Relaxed structures: HfTi4Al2C3

One point defect at a time was put into HfTi4Al2C3: C vacancy (next to 3 Hf and 3 Ti); Al-on-C antisite (next to 6 Ti); Al vacancy. The perfect cell has 40 atoms. Its lattice was held, and the atoms relaxed.

HfTi4Al2C3 (R-3m), relaxed in r2SCAN:
{"group": "R-3m", "cell": {"a": 3.117, "c": 48.992}, "sites": [["Al", "6c", 0, 0, 0.4026], ["C", "3a", 0, 0, 0], ["C", "6c", 0, 0, 0.1375], ["Hf", "3b", 0, 0, 0.5], ["Ti", "6c", 0, 0, 0.2175], ["Ti", "6c", 0, 0, 0.3102]]}

HfTi4Al2C3 (R-3m), relaxed in PBEsol:
{"group": "R-3m", "cell": {"a": 3.099, "c": 48.665}, "sites": [["Al", "6c", 0, 0, 0.4026], ["C", "3a", 0, 0, 0], ["C", "6c", 0, 0, 0.1374], ["Hf", "3b", 0, 0, 0.5], ["Ti", "6c", 0, 0, 0.2175], ["Ti", "6c", 0, 0, 0.3103]]}

A neutral C vacancy (next to 3 Hf and 3 Ti) in HfTi4Al2C3 (R-3m), 40-atom cell, relaxed in r2SCAN:
{"group": "R3m", "cell": {"a": 6.233, "c": 48.992}, "sites": [["Al", "3a", 0, 0, 0.4026], ["Al", "3a", 0, 0, 0.5978], ["Al", "9b", 0, 0.5, 0.5972], ["Al", "9b", 0.0013, 0.5006, 0.4026], ["C", "3a", 0, 0, 0.138], ["C", "3a", 0, 0, 0], ["C", "9b", 0.0017, 0.5008, 0.8624], ["C", "9b", 0.1667, 0.3334, 0.3333], ["C", "9b", 0.1669, 0.3337, 0.4708], ["Hf", "3a", 0, 0, 0.5], ["Hf", "9b", 0.169, 0.3381, 0.8328], ["Ti", "3a", 0, 0, 0.2174], ["Ti", "3a", 0, 0, 0.3103], ["Ti", "3a", 0, 0, 0.6897], ["Ti", "3a", 0, 0, 0.7825], ["Ti", "9b", 0.0137, 0.5068, 0.2184], ["Ti", "9b", 0.1667, 0.3334, 0.0231], ["Ti", "9b", 0.1669, 0.3338, 0.6435], ["Ti", "9b", 0.1672, 0.3344, 0.1157]]}

A neutral C vacancy (next to 3 Hf and 3 Ti) in HfTi4Al2C3 (R-3m), 40-atom cell, relaxed in PBEsol:
{"group": "R3m", "cell": {"a": 6.197, "c": 48.665}, "sites": [["Al", "3a", 0, 0, 0.0974], ["Al", "3a", 0, 0, 0.9023], ["Al", "9b", 0.167, 0.334, 0.2361], ["Al", "9b", 0.1671, 0.3341, 0.4308], ["C", "3a", 0, 0, 0.362], ["C", "3a", 0, 0, 0.5], ["C", "9b", 0.0001, 0.5, 0.5001], ["C", "9b", 0.0004, 0.5002, 0.3625], ["C", "9b", 0.1674, 0.3349, 0.9709], ["Hf", "3a", 0, 0, 0], ["Hf", "9b", 0.0044, 0.5022, 0.0005], ["Ti", "3a", 0, 0, 0.1897], ["Ti", "3a", 0, 0, 0.2825], ["Ti", "3a", 0, 0, 0.7175], ["Ti", "3a", 0, 0, 0.8103], ["Ti", "9b", 0.0001, 0.5001, 0.8103], ["Ti", "9b", 0.0003, 0.5002, 0.1898], ["Ti", "9b", 0.0009, 0.5004, 0.7176], ["Ti", "9b", 0.1729, 0.3459, 0.6151]]}

A neutral Al-on-C antisite (next to 6 Ti) in HfTi4Al2C3 (R-3m), 40-atom cell, relaxed in r2SCAN:
{"group": "R-3m", "cell": {"a": 6.233, "c": 48.992}, "sites": [["Al", "3a", 0, 0, 0], ["Al", "6c", 0, 0, 0.4054], ["Al", "18h", 0.0092, 0.5046, 0.4031], ["C", "6c", 0, 0, 0.1375], ["C", "9e", 0, 0.5, 0], ["C", "18h", 0.0003, 0.5001, 0.1376], ["Hf", "3b", 0, 0, 0.5], ["Hf", "9d", 0, 0.5, 0.5], ["Ti", "6c", 0, 0, 0.217], ["Ti", "6c", 0, 0, 0.3106], ["Ti", "18h", 0.0004, 0.5002, 0.7826], ["Ti", "18h", 0.0378, 0.5189, 0.3075]]}

A neutral Al-on-C antisite (next to 6 Ti) in HfTi4Al2C3 (R-3m), 40-atom cell, relaxed in PBEsol:
{"group": "R-3m", "cell": {"a": 6.197, "c": 48.665}, "sites": [["Al", "3a", 0, 0, 0], ["Al", "6c", 0, 0, 0.4056], ["Al", "18h", 0.0067, 0.5033, 0.4031], ["C", "6c", 0, 0, 0.1375], ["C", "9e", 0, 0.5, 0], ["C", "18h", 0.0002, 0.5001, 0.1376], ["Hf", "3b", 0, 0, 0.5], ["Hf", "9d", 0, 0.5, 0.5], ["Ti", "6c", 0, 0, 0.2171], ["Ti", "6c", 0, 0, 0.3106], ["Ti", "18h", 0.0006, 0.5003, 0.7826], ["Ti", "18h", 0.0396, 0.5198, 0.3074]]}

A neutral Al vacancy in HfTi4Al2C3 (R-3m), 40-atom cell, relaxed in r2SCAN:
{"group": "R3m", "cell": {"a": 6.233, "c": 48.992}, "sites": [["Al", "3a", 0, 0, 0.9026], ["Al", "9b", 0.0016, 0.5008, 0.9025], ["Al", "9b", 0.0137, 0.5069, 0.0973], ["C", "3a", 0, 0, 0.3626], ["C", "3a", 0, 0, 0.5], ["C", "3a", 0, 0, 0.6377], ["C", "9b", 0.0002, 0.5001, 0.6378], ["C", "9b", 0.1668, 0.3335, 0.8324], ["C", "9b", 0.1669, 0.3337, 0.6967], ["Hf", "3a", 0, 0, 0.0005], ["Hf", "9b", 0.1672, 0.3344, 0.3335], ["Ti", "3a", 0, 0, 0.189], ["Ti", "3a", 0, 0, 0.2828], ["Ti", "3a", 0, 0, 0.7182], ["Ti", "3a", 0, 0, 0.8094], ["Ti", "9b", 0.1669, 0.3337, 0.6161], ["Ti", "9b", 0.1679, 0.3358, 0.5228], ["Ti", "9b", 0.1699, 0.3398, 0.0509], ["Ti", "9b", 0.171, 0.342, 0.1434]]}

A neutral Al vacancy in HfTi4Al2C3 (R-3m), 40-atom cell, relaxed in PBEsol:
{"group": "R3m", "cell": {"a": 6.197, "c": 48.665}, "sites": [["Al", "3a", 0, 0, 0.0975], ["Al", "9b", 0.167, 0.334, 0.4309], ["Al", "9b", 0.169, 0.338, 0.236], ["C", "3a", 0, 0, 0.3623], ["C", "3a", 0, 0, 0.5001], ["C", "3a", 0, 0, 0.6373], ["C", "9b", 0.0003, 0.5002, 0.5008], ["C", "9b", 0.0005, 0.5003, 0.6367], ["C", "9b", 0.1667, 0.3335, 0.6956], ["Hf", "3a", 0, 0, 0.9996], ["Hf", "9b", 0.0007, 0.5004, 0.9998], ["Ti", "3a", 0, 0, 0.1904], ["Ti", "3a", 0, 0, 0.282], ["Ti", "3a", 0, 0, 0.7172], ["Ti", "3a", 0, 0, 0.811], ["Ti", "9b", 0.0002, 0.5001, 0.7172], ["Ti", "9b", 0.0017, 0.5009, 0.8107], ["Ti", "9b", 0.0046, 0.5023, 0.2824], ["Ti", "9b", 0.0066, 0.5033, 0.19]]}
